Relaxed structures: ErCuPb

Films of ErCuPb with (10-10) faces were cut to different thicknesses. Each has the bulk's composition, and bare surfaces. The in-plane lattice was held at the bulk's, and all atoms relaxed.

ErCuPb (P63mc), spin-polarized, relaxed in PBEsol (our DFT code):
{"group": "P6_3mc", "cell": {"a": 4.549, "c": 7.325}, "sites": [["Cu", "2b", "1/3", "2/3", 0.1768], ["Er", "2a", 0, 0, 0.4939], ["Pb", "2b", "1/3", "2/3", 0.7651]]}

ErCuPb (P63mc), spin-polarized, relaxed in r2SCAN (VASP):
{"group": "P6_3mc", "cell": {"a": 4.561, "c": 7.395}, "sites": [["Cu", "2b", "1/3", "2/3", 0.1697], ["Er", "2a", 0, 0, 0.4973], ["Pb", "2b", "1/3", "2/3", 0.7688]]}

The (10-10) surface of ErCuPb (P63mc), 3.9 Å film, spin-polarized, relaxed in PBEsol (our DFT code):
6
Lattice="4.5492 0 0 0 7.3244 0 0 0 15.6265" pbc="T T F"
Pb 0 5.042 6.215
Cu 0 2.558 7.083
Er 2.275 0.195 7.223
Er 2.275 3.857 8.404
Cu 0 6.22 8.544
Pb 0 1.38 9.412
